Relaxed structures: BeZnSn2As4

Films of BeZnSn2As4 with (100) faces were cut to different thicknesses. Each has the bulk's composition, and bare surfaces. Indices refer to the conventional cell of the ordered crystal (I-42m). On the tetragonal axes of the simpler crystal in which Be and Zn aren't told apart, (100) is of the type {110}. The in-plane lattice was held at the bulk's, and all atoms relaxed.

The (100) surface of BeZnSn2As4 (I-42m), 5.8 Å film, relaxed in r2SCAN (VASP):
16
Lattice="11.3646 0 0 0 5.7828 0 0 0 18.6065" pbc="T T F"
As 6.459 0.883 7.017
As 4.906 4.9 7.017
Sn 2.66 0.577 7.477
Sn 8.704 5.205 7.477
Be 5.682 2.891 8.056
Zn 0 2.891 8.993
As 9.854 1.068 9.259
As 4.172 1.823 9.347
As 7.193 3.959 9.347
As 1.511 4.715 9.259
Zn 5.682 0 9.613
Be 0 0 10.55
Sn 8.343 2.314 11.13
Sn 3.022 3.469 11.13
As 0.776 2.009 11.59
As 10.588 3.774 11.59

The (100) surface of BeZnSn2As4 (I-42m), 5.8 Å film, relaxed in PBEsol (VASP):
16
Lattice="11.2948 0 0 0 5.7674 0 0 0 18.6065" pbc="T T F"
As 6.434 0.884 7.055
As 4.861 4.883 7.055
Sn 2.632 0.602 7.491
Sn 8.663 5.165 7.491
Be 5.647 2.884 8.027
Zn 0 2.884 9.002
As 9.802 1.048 9.263
As 4.155 1.836 9.344
As 7.14 3.932 9.344
As 1.492 4.719 9.263
Zn 5.647 0 9.604
Be 0 0 10.58
Sn 8.279 2.281 11.115
Sn 3.016 3.486 11.115
As 0.787 2 11.552
As 10.508 3.768 11.552

The (100) surface of BeZnSn2As4 (I-42m), 8.7 Å film, relaxed in r2SCAN (VASP):
24
Lattice="11.3646 0 0 0 5.7828 0 0 0 21.4902" pbc="T T F"
As 6.434 0.893 6.856
As 4.931 4.89 6.856
Sn 2.628 0.446 7.485
Sn 8.737 5.337 7.485
Be 5.682 2.891 7.928
Zn 0 2.891 8.608
As 4.386 1.517 9.199
As 6.979 4.266 9.199
As 9.97 1.18 9.337
As 1.395 4.603 9.337
Be 0 0 10.745
Zn 5.682 0 10.745
Sn 2.855 2.891 10.745
Sn 8.51 2.891 10.745
As 1.395 1.18 12.153
As 9.97 4.603 12.153
As 6.979 1.517 12.291
As 4.386 4.266 12.291
Zn 0 2.891 12.882
Be 5.682 2.891 13.562
Sn 8.737 0.446 14.005
Sn 2.628 5.337 14.005
As 4.931 0.893 14.634
As 6.434 4.89 14.634

The (100) surface of BeZnSn2As4 (I-42m), 8.7 Å film, relaxed in PBEsol (VASP):
24
Lattice="11.2948 0 0 0 5.7674 0 0 0 21.4902" pbc="T T F"
As 6.414 0.893 6.91
As 4.881 4.874 6.91
Sn 2.582 0.468 7.505
Sn 8.713 5.3 7.505
Be 5.647 2.884 7.911
Zn 0 2.884 8.625
As 4.379 1.503 9.192
As 6.916 4.264 9.192
As 9.909 1.16 9.351
As 1.386 4.607 9.351
Be 0 0 10.745
Zn 5.647 0 10.745
Sn 2.847 2.884 10.745
Sn 8.448 2.884 10.745
As 1.386 1.16 12.139
As 9.909 4.607 12.139
As 6.916 1.503 12.298
As 4.379 4.264 12.298
Zn 0 2.884 12.865
Be 5.647 2.884 13.579
Sn 8.713 0.468 13.985
Sn 2.582 5.3 13.985
As 4.881 0.893 14.58
As 6.414 4.874 14.58

The (100) surface of BeZnSn2As4 (I-42m), 11.5 Å film, relaxed in r2SCAN (VASP):
32
Lattice="11.3646 0 0 0 5.7828 0 0 0 24.3739" pbc="T T F"
As 6.443 0.875 6.916
As 4.921 4.908 6.916
Sn 2.63 0.516 7.468
Sn 8.735 5.267 7.468
Be 5.682 2.891 7.964
Zn 0 2.891 8.633
As 4.367 1.569 9.242
As 6.998 4.214 9.242
As 9.949 1.148 9.292
As 1.415 4.635 9.292
Be 0 0 10.678
Zn 5.682 0 10.688
Sn 8.497 2.763 10.782
Sn 2.867 3.02 10.782
As 1.176 1.444 12.051
As 10.188 4.338 12.051
As 6.859 1.447 12.323
As 4.506 4.336 12.323
Sn 2.815 0.128 13.592
Sn 8.55 5.655 13.592
Zn 0 2.891 13.686
Be 5.682 2.891 13.696
As 10.049 1.323 15.132
As 4.267 1.744 15.082
As 7.098 4.039 15.082
As 1.316 4.46 15.132
Zn 5.682 0 15.741
Be 0 0 16.41
Sn 8.312 2.376 16.906
Sn 3.052 3.407 16.906
As 0.761 2.016 17.458
As 10.604 3.766 17.458

The (100) surface of BeZnSn2As4 (I-42m), 11.5 Å film, relaxed in PBEsol (VASP):
32
Lattice="11.2948 0 0 0 5.7674 0 0 0 24.3739" pbc="T T F"
As 6.418 0.887 6.966
As 4.877 4.88 6.966
Sn 2.6 0.524 7.499
Sn 8.695 5.244 7.499
Be 5.647 2.884 7.956
Zn 0 2.884 8.658
As 4.364 1.553 9.243
As 6.931 4.215 9.243
As 9.895 1.125 9.316
As 1.399 4.642 9.316
Be 0 0 10.701
Zn 5.647 0 10.694
Sn 8.44 2.76 10.78
Sn 2.854 3.007 10.78
As 1.154 1.44 12.049
As 10.14 4.327 12.049
As 6.802 1.444 12.324
As 4.493 4.324 12.324
Sn 2.793 0.124 13.594
Sn 8.502 5.644 13.594
Zn 0 2.884 13.68
Be 5.647 2.884 13.672
As 10.011 1.331 15.131
As 4.248 1.759 15.057
As 7.047 4.009 15.057
As 1.283 4.436 15.131
Zn 5.647 0 15.715
Be 0 0 16.418
Sn 8.247 2.36 16.875
Sn 3.048 3.407 16.875
As 0.771 1.996 17.408
As 10.524 3.771 17.408

The (100) surface of BeZnSn2As4 (I-42m), 14.4 Å film, relaxed in r2SCAN (VASP):
40
Lattice="11.3646 0 0 0 5.7828 0 0 0 27.2575" pbc="T T F"
As 6.44 0.876 6.883
As 4.925 4.906 6.883
Sn 2.622 0.493 7.461
Sn 8.742 5.29 7.461
Be 5.682 2.891 7.937
Zn 0 2.891 8.612
As 4.369 1.554 9.211
As 6.995 4.229 9.211
As 9.957 1.163 9.302
As 1.408 4.62 9.302
Be 0 0 10.694
Zn 5.682 0 10.682
Sn 8.513 2.822 10.761
Sn 2.851 2.961 10.761
As 1.196 1.388 12.086
As 10.169 4.395 12.086
As 6.884 1.492 12.276
As 4.48 4.291 12.276
Sn 2.821 0 13.629
Sn 8.544 0 13.629
Zn 0 2.891 13.629
Be 5.682 2.891 13.629
As 4.48 1.492 14.982
As 6.884 4.291 14.982
As 10.169 1.388 15.172
As 1.196 4.395 15.172
Sn 2.851 2.822 16.497
Sn 8.513 2.961 16.497
Be 0 0 16.563
Zn 5.682 0 16.576
As 1.408 1.163 17.956
As 6.995 1.554 18.047
As 4.369 4.229 18.047
As 9.957 4.62 17.956
Zn 0 2.891 18.646
Be 5.682 2.891 19.321
Sn 8.742 0.493 19.796
Sn 2.622 5.29 19.796
As 4.925 0.876 20.374
As 6.44 4.906 20.374

The (100) surface of BeZnSn2As4 (I-42m), 14.4 Å film, relaxed in PBEsol (VASP):
40
Lattice="11.2948 0 0 0 5.7674 0 0 0 27.2575" pbc="T T F"
As 6.414 0.889 6.942
As 4.88 4.879 6.942
Sn 2.588 0.499 7.498
Sn 8.707 5.268 7.498
Be 5.647 2.884 7.939
Zn 0 2.884 8.645
As 4.363 1.536 9.219
As 6.932 4.231 9.219
As 9.904 1.139 9.337
As 1.391 4.629 9.337
Be 0 0 10.725
Zn 5.647 0 10.697
Sn 8.459 2.82 10.765
Sn 2.836 2.948 10.765
As 1.175 1.384 12.093
As 10.12 4.383 12.093
As 6.824 1.492 12.282
As 4.471 4.275 12.282
Sn 2.807 0 13.629
Sn 8.488 0 13.629
Zn 0 2.884 13.629
Be 5.647 2.884 13.629
As 4.471 1.492 14.975
As 6.824 4.275 14.975
As 10.12 1.384 15.164
As 1.175 4.383 15.164
Be 0 0 16.533
Sn 2.836 2.82 16.493
Sn 8.459 2.948 16.493
Zn 5.647 0 16.561
As 1.391 1.139 17.921
As 9.904 4.629 17.921
As 6.932 1.536 18.038
As 4.363 4.231 18.038
Zn 0 2.884 18.612
Be 5.647 2.884 19.318
Sn 8.707 0.499 19.759
Sn 2.588 5.268 19.759
As 4.88 0.889 20.315
As 6.414 4.879 20.315
